Tetragonal MnCr2CGe from first principles

The starting structure is that of Mn3GeC (I4/mcm), with the Mn on one of its sites replaced by Cr.

VASP relaxed the atoms and the lattice in PBE, with PBE PAW potentials (C, Cr_pv, Mn_pv, Ge_d), a 520 eV cutoff, Gaussian smearing of 0.1 eV and 7×7×7 k-points along the computed cell's own vectors. The spins are collinear and spin–orbit coupling is left out, so no moment has an orbital part. An atom's moment is the part within a sphere round it, so the atoms' moments needn't add up to the cell's. In a test, such moments on V to Ni lay typically 0.2 to 0.4 μB from measured ordered moments. In a test, a search of spin orders like the one below ended with antiparallel spins for three in four known antiferromagnets, and with parallel ones for seven in eight ferromagnets.

Computing times, on virtual CPUs of a shared Intel Xeon server
Method | k-points | Work | Runs | Total CPU time
PBE (VASP) | 7×7×7 | 1 cell of 10 atoms, relaxed | 9 | 21 h
A total includes any relaxation, mostly from another method's geometry, and further runs for band edges, spin states, other properties or references, whose cells and meshes can differ.

The PBE formation energy is against the pure elements, each relaxed by the same method, and has no fitted corrections. In a test on known compounds, such values lay typically 0.05 eV per atom from measured enthalpies, and over 0.18 in one case of ten. It doesn't show whether the crystal is stable against other compounds.

The crystal is tetragonal (I4/mcm). Its 10-atom cell in JSON:
{"lattice_angstrom": [[-2.6683, 2.6683, 4.0092], [2.6683, -2.6683, 4.0092], [2.6683, 2.6683, -4.0092]], "species": ["C", "C", "Cr", "Cr", "Cr", "Cr", "Mn", "Mn", "Ge", "Ge"], "fractional": [[0.5, 0.5, 0.0], [0.0, 0.0, 0.0], [0.3091, 0.1909, 0.5], [0.1909, 0.6909, 0.8818], [0.6909, 0.8091, 0.5], [0.8091, 0.3091, 0.1182], [0.75, 0.75, 0.0], [0.25, 0.25, 0.0], [0.75, 0.25, 0.5], [0.25, 0.75, 0.5]]}

Spin moments in μB, in the same order of atoms:
PBE: −0.08 −0.08 0.65 0.65 0.65 0.65 2.12 2.12 −0.07 −0.07

Property | Method and value
Net spin moment of the 10-atom cell | PBE gives 6.69 μB
Formation energy | PBE gives −0.045 eV/atom
Volume | PBE gives 11.42 Å³ per atom

In PBE the state given has parallel spins, and no gap or one of under 0.1 eV. Its spins started with sizes of 3 μB on Cr and 4 μB on Mn. The crystal was first relaxed from a start with parallel spins, and two other patterns of signs were then tried at that geometry. The first state is the one given. The nearest other had antiparallel spins that cancel, and lay 12 meV per atom of Cr or Mn above it. An order that wasn't tried may lie lower. The relaxation kept the symmetry of the atoms and their starting spins. Any distortions of under 0.02 Å were then averaged out.